Relaxed structures: MgCdZn2O4

Biaxial strain was applied to MgCdZn2O4 in the (0001) plane. Positive strain is tensile. The atoms and the rest of the lattice relaxed, so that the only stress is the imposed one.

MgCdZn2O4 (P3m1), -0.75% biaxial strain in the (0001) plane, relaxed in PBEsol (VASP):
{"group": "P3m1", "cell": {"a": 3.291, "c": 10.899}, "sites": [["Cd", "1a", 0, 0, 0.7414], ["Mg", "1a", 0, 0, 0.2497], ["O", "1a", 0, 0, 0.0689], ["O", "1a", 0, 0, 0.5388], ["O", "1b", "1/3", "2/3", 0.3026], ["O", "1b", "1/3", "2/3", 0.8327], ["Zn", "1b", "1/3", "2/3", 0.0112], ["Zn", "1b", "1/3", "2/3", 0.4828]]}

MgCdZn2O4 (P3m1), -1.5% biaxial strain in the (0001) plane, relaxed in PBEsol (VASP):
{"group": "P3m1", "cell": {"a": 3.266, "c": 10.977}, "sites": [["Cd", "1a", 0, 0, 0.7403], ["Mg", "1a", 0, 0, 0.249], ["O", "1a", 0, 0, 0.0697], ["O", "1a", 0, 0, 0.5398], ["O", "1b", "1/3", "2/3", 0.3034], ["O", "1b", "1/3", "2/3", 0.8335], ["Zn", "1b", "1/3", "2/3", 0.0103], ["Zn", "1b", "1/3", "2/3", 0.482]]}

MgCdZn2O4 (P3m1), -2.25% biaxial strain in the (0001) plane, relaxed in PBEsol (VASP):
{"group": "P3m1", "cell": {"a": 3.241, "c": 11.052}, "sites": [["Cd", "1a", 0, 0, 0.7394], ["Mg", "1a", 0, 0, 0.2483], ["O", "1a", 0, 0, 0.0706], ["O", "1a", 0, 0, 0.5408], ["O", "1b", "1/3", "2/3", 0.3041], ["O", "1b", "1/3", "2/3", 0.8343], ["Zn", "1b", "1/3", "2/3", 0.0095], ["Zn", "1b", "1/3", "2/3", 0.4812]]}

MgCdZn2O4 (P3m1), -2.25% biaxial strain in the (0001) plane, other dimensions held, relaxed in PBEsol (VASP):
{"group": "P3m1", "cell": {"a": 3.241, "c": 10.818}, "sites": [["Cd", "1a", 0, 0, 0.74], ["Mg", "1a", 0, 0, 0.2495], ["O", "1a", 0, 0, 0.0697], ["O", "1a", 0, 0, 0.5388], ["O", "1b", "1/3", "2/3", 0.3026], ["O", "1b", "1/3", "2/3", 0.8338], ["Zn", "1b", "1/3", "2/3", 0.0115], ["Zn", "1b", "1/3", "2/3", 0.4821]]}
